Relaxed structures: Ge4N4OS

One point defect at a time was put into Ge4N4OS: N vacancy (site 2 of 2); Ge vacancy (4-fold site); Ge interstitial. The perfect cell has 30 atoms. Its lattice was held, and the atoms relaxed.

Ge4N4OS (Cm), relaxed in LDA (GPAW):
{"group": "Cm", "cell": {"a": 5.714, "b": 9.858, "c": 5.083, "beta": 90.74}, "sites": [["Ge", "4b", 0.1666, 0.1685, 0.7215], ["Ge", "4b", 0.3533, 0.3167, 0.2185], ["N", "4b", 0.1486, 0.1915, 0.3655], ["N", "4b", 0.3926, 0.2763, 0.8714], ["O", "2a", 0.2159, 0, 0.8286], ["S", "2a", 0.1617, 0.5, 0.3323]]}

A neutral N vacancy (site 2 of 2) in Ge4N4OS (Cm), 30-atom cell, spin-polarized, relaxed in LDA (GPAW):
29
Lattice="-2.8638 4.8878 -5.0821 5.6646 -0.0569 -5.0821 -2.8989 -5 -5.0826" pbc="T T T"
Ge 1.076 -1.806 -11.341
Ge -2.039 0.05 -11.253
N 1.454 -1.814 -9.541
N -2.283 0.444 -9.49
O 0.484 0.954 -9.292
Ge 1.808 -0.136 -8.85
Ge 1.825 -3.428 -8.76
Ge -3.824 -0.123 -8.694
Ge -1.074 1.555 -8.693
N 4.419 1.565 -7.077
N 1.524 -3.335 -6.959
N 1.997 -0.32 -7.008
N -3.66 -0.296 -6.882
N -1.314 1.62 -6.878
N -0.783 4.668 -6.949
S 1.852 3.203 -6.819
S -1.089 -1.678 -6.525
Ge 3.661 0.096 -6.279
Ge 1.079 -1.703 -6.188
Ge -1.734 3.299 -6.202
Ge -2.073 0.214 -5.9
N 3.538 0.432 -4.483
N 1.553 -1.69 -4.413
N -1.306 3.258 -4.425
O -2.221 -3.887 -4.156
O 0.829 1.197 -4.166
Ge -0.881 1.56 -3.821
Ge 1.971 -0.067 -3.682
S -0.958 -1.667 -1.81

A neutral Ge vacancy (4-fold site) in Ge4N4OS (Cm), 30-atom cell, spin-polarized, relaxed in LDA (GPAW):
29
Lattice="-2.8638 4.8878 -5.0821 5.6646 -0.0569 -5.0821 -2.8989 -5 -5.0826" pbc="T T T"
S 1.781 3.094 -11.747
Ge 1.063 -1.757 -11.311
Ge -2.113 0.107 -11.346
N 1.479 -1.777 -9.527
N -2.256 0.449 -9.53
O 0.573 0.944 -9.306
Ge -3.83 -0.114 -8.762
Ge -0.987 1.549 -8.757
Ge 1.818 -3.407 -8.742
Ge 1.85 -0.143 -8.747
N -3.651 -0.307 -6.955
N -1.254 1.603 -6.951
N 4.422 1.604 -6.962
N 1.582 -3.286 -6.933
N 2.018 -0.275 -6.937
S 1.858 3.284 -6.927
N -0.94 4.807 -6.862
S -0.992 -1.755 -6.706
Ge -2.008 0.11 -6.177
Ge 3.663 0.121 -6.178
Ge -1.722 3.266 -6.25
Ge 1.125 -1.644 -6.118
N 3.564 0.317 -4.359
N -2.267 0.515 -4.421
N -1.301 3.249 -4.439
N 1.575 -1.648 -4.337
O 0.579 0.962 -4.319
O -2.213 -3.846 -4.166
Ge -0.935 1.575 -3.695

A neutral Ge interstitial in Ge4N4OS (Cm), 30-atom cell, relaxed in LDA (GPAW):
31
Lattice="-2.8638 4.8878 -5.0821 5.6646 -0.0569 -5.0821 -2.8989 -5 -5.0826" pbc="T T T"
O 0.24 0.535 -14.376
S 1.817 3.063 -11.498
Ge 1.202 -1.849 -11.363
Ge -2.077 0.126 -11.114
Ge -1.377 -1.871 -9.919
N 1.626 -1.734 -9.57
N -2.622 1.02 -9.487
O 0.275 0.664 -9.276
Ge 1.805 -0.074 -8.765
Ge 1.747 -3.366 -8.727
Ge -3.878 0.001 -8.702
Ge -1.101 1.643 -8.703
S 2.119 2.926 -7.266
N 2.069 -0.31 -6.983
N 1.548 -3.307 -6.932
N -3.66 -0.265 -6.92
N -1.194 1.682 -6.887
N -0.829 4.737 -6.941
S -1.013 -1.699 -6.604
Ge 1.15 -1.672 -6.166
Ge 3.695 0.129 -6.178
Ge -2.016 0.198 -6.172
Ge -1.68 3.326 -6.151
N 1.811 -1.638 -4.465
N 3.292 0.763 -4.508
N -0.855 3.289 -4.463
N -2.361 0.695 -4.449
O 0.452 0.832 -4.33
Ge 1.887 -0.017 -3.655
Ge -1.007 1.603 -3.642
N -0.924 1.549 -1.822
